Tetragonal Y4ZnAl from first principles

This crystal was derived from Ca4ZnAl (P4/mmm) by replacing Ca by Y.

We optimised the atoms and lattice with plane-wave r2SCAN in our DFT code, keeping the symmetry. For comparison we relaxed it with PBEsol (our DFT code).

Computing times, on virtual CPUs of a shared Intel Xeon server
Method | k-points | One run
r2SCAN (our DFT code) | 10×10×3 | 30 s on 1 CPU
PBEsol (our DFT code) | 10×10×3 | 33 s on 1 CPU
SCAN (VASP) | 10×10×3 | not given
HSE06 (our DFT code) | 8×8×3 | 70 s on 4 CPUs
One run is the wall time to compute the 6-atom cell from scratch, at fixed geometry with those k-points, plus any analysis of its bands, orbitals and charges, which differs between methods.

The plasma energy is the unscreened one, from the bands' slopes on the Fermi surface, which was sampled on a fine grid of its own, and not on the k-mesh. It is not the plasmon's energy, which is shifted by transitions between bands. Among metals that have been measured, Drude fits to optical data mostly come within 10% of such values for simple and noble metals. They are up to about 40% lower for transition metals and their compounds, and lower still for strongly correlated ones. The mean over directions is a root mean square. The product ρλ of resistivity and mean free path follows from the Fermi surface alone, which was sampled on a fine grid of its own, and not on the k-mesh. It assumes one mean free path λ for all electrons, and gives neither ρ nor λ by itself. The smaller it is, the less resistivity a thin film's or wire's surfaces add. As a guide to real films it is rough: among metals that have been measured, fits to resistivity against thickness match it for some, and are larger for most, at times tenfold. The mean over directions is a harmonic one.

The crystal is tetragonal, P4/mmm (No. 123), with a = 3.562 Å, c = 12.720 Å. Its sites are Al 1d (1/2, 1/2, 1/2); Y 2g (0, 0, 0.3524), 2h (1/2, 1/2, 0.1366); Zn 1a (0, 0, 0).

Formation energy (eV/atom): r2SCAN gives −0.274, PBEsol gives −0.243
Volume per atom (Å³): r2SCAN gives 26.90, PBEsol gives 25.62
Drude plasma energy (mean over directions), in eV: r2SCAN gives 2.66, PBEsol gives 2.61
Resistivity times mean free path, ρλ (mean over directions), in 10⁻¹⁶ Ω m²: r2SCAN gives 20.5, PBEsol gives 18.9

It has no band gap in r2SCAN, and the states at the Fermi level are mainly Y d. It has none in HSE06 either.

At 0 K, PBEsol finds an imaginary vibration in a supercell of 192 atoms, which may only come from too few k-points.